Computed properties of CdZnAsCl (P3m1)

This crystal was built from CdHgAsCl (P3m1; itself made from CdS by substitution) by replacing Hg by Zn.

We optimised the atoms and lattice with plane-wave PBE+D3(BJ) in GPAW, keeping the symmetry. For comparison we relaxed it with LDA (VASP).

Computing times, on virtual CPUs of a shared server
Method | k-points | One run
PBE+D3(BJ) (GPAW) | 9×9×5 | 1.9 min on 2 CPUs
LDA (VASP) | 9×9×5 | not given
r2SCAN+rVV10 (VASP) | 9×9×5 | not given
One run is the wall time to compute the 4-atom cell from scratch, at fixed geometry with those k-points, plus any analysis of its bands, orbitals and charges, which differs between methods.

data_CdZnAsCl
_symmetry_space_group_name_H-M 'P3m1'
_symmetry_Int_Tables_number 156
_cell_length_a 4.154
_cell_length_b 4.154
_cell_length_c 6.882
_cell_angle_alpha 90
_cell_angle_beta 90
_cell_angle_gamma 120
loop_
_atom_site_label
_atom_site_fract_x
_atom_site_fract_y
_atom_site_fract_z
Cl1 0.3333 0.6667 0.8589
As1 0 0 0.4145
Cd1 0 0 0.0454
Zn1 0.3333 0.6667 0.4352

Zn has 3 As at 2.40 and 1 Cl at 2.92 Å; Cd has 1 As at 2.54 and 3 Cl at 2.72 Å.

At 0 K, local-orbital optB88-vdW in the program CP2K finds no imaginary vibration at the zone centre.

Property | Method and value
Formation energy (eV/atom) | PBE+D3(BJ) gives −0.400, LDA gives −0.421
Volume per atom (Å³) | PBE+D3(BJ) gives 25.71, LDA gives 24.34

It has no band gap in PBE+D3(BJ).